Orthorhombic CaYMn2O6 from first principles

The starting structure is Materials Project mp-1227126.

Method
VASP relaxed the atoms and the lattice in PBE+U, with PBE PAW potentials (O, Ca_pv, Mn_pv, Y_sv), a 520 eV cutoff, Gaussian smearing of 0.05 eV, U = 3.9 eV on Mn d and 3×4×4 k-points along the computed cell's own vectors. r2SCAN was run once at that geometry, with no U, from the same starting spins. The spins are collinear and spin–orbit coupling is left out, so no moment has an orbital part. An atom's moment is the part within a sphere round it, so the atoms' moments needn't add up to the cell's. In a test, such moments on V to Ni lay typically 0.2 to 0.4 μB from measured ordered moments. In a test, a search of spin orders like the one below ended with antiparallel spins for three in four known antiferromagnets, and with parallel ones for seven in eight ferromagnets.

Computing times, on virtual CPUs of a shared Intel Xeon server
Method | k-points | Work | Runs | Total CPU time
PBE+U (VASP) | 3×4×4 | 1 cell of 20 atoms, relaxed | 5 | 91 min
r2SCAN (VASP) | 3×4×4 | 1 cell of 20 atoms, fixed geometry | 1 | 32 min
A total includes any relaxation, mostly from another method's geometry, and further runs for band edges, spin states, other properties or references, whose cells and meshes can differ.

In a metal, r2SCAN tends to overstate moments. The PBE+U formation energy is against the pure elements, each relaxed by the same method but with no U on Mn. It includes the fitted corrections of Wang et al. (2021) that the Materials Project uses: −0.687 eV for each O and −1.668 eV for each Mn. In a test on known compounds, such values lay typically 0.05 eV per atom from measured enthalpies, and over 0.18 in one case of ten. It doesn't show whether the crystal is stable against other compounds.

Structure
The crystal is orthorhombic (Pmn21). Its 20-atom cell in extended XYZ format, in Å:
20
Lattice="7.5404 0 0 0 5.5569 0 0 0 5.3483" pbc="T T T"
O 5.276 3.073 4.297
O 2.24 0.228 3.787
O 1.53 5.329 1.113
O 6.035 2.484 1.622
O 6.01 5.329 1.113
O 1.505 2.484 1.622
O 2.265 3.073 4.297
O 5.301 0.228 3.787
O 3.77 4.016 2.125
O 3.77 1.208 0.464
O 0 4.349 3.138
O 0 1.541 4.799
Ca 3.77 1.688 2.735
Ca 0 3.869 0.061
Mn 5.656 1.412 5.344
Mn 1.886 4.145 2.67
Mn 1.885 1.412 5.344
Mn 5.655 4.145 2.67
Y 3.77 4.527 5.258
Y 0 1.03 2.584

Spin moments in μB, in the same order of atoms:
PBE+U: −0.06 −0.06 −0.06 −0.06 −0.06 −0.06 −0.06 −0.06 −0.07 −0.07 −0.07 −0.07 0.01 0.01 3.62 3.62 3.62 3.62 0.02 0.02
r2SCAN: 0.01 0.00 0.00 0.01 0.00 0.01 0.01 0.00 0.00 0.00 0.00 0.00 0.01 0.01 3.39 3.39 3.39 3.39 0.02 0.02

Results
Property | Method and value
Net spin moment of the 20-atom cell | PBE+U gives 14.00 μB, r2SCAN gives 14.00 μB
Formation energy | PBE+U gives −2.794 eV/atom
Volume | PBE+U gives 11.20 Å³ per atom

In PBE+U the state given has parallel spins, and no gap or one of under 0.1 eV. Its spins started with sizes of 5 μB on Mn. The crystal was first relaxed from a start with parallel spins, and two other patterns of signs were then tried at that geometry. The first state is the one given. The nearest other had antiparallel spins that cancel, and lay 45 meV per atom of Mn above it. An order that wasn't tried may lie lower. The relaxation kept the symmetry of the atoms and their starting spins. Any distortions of under 0.02 Å were then averaged out.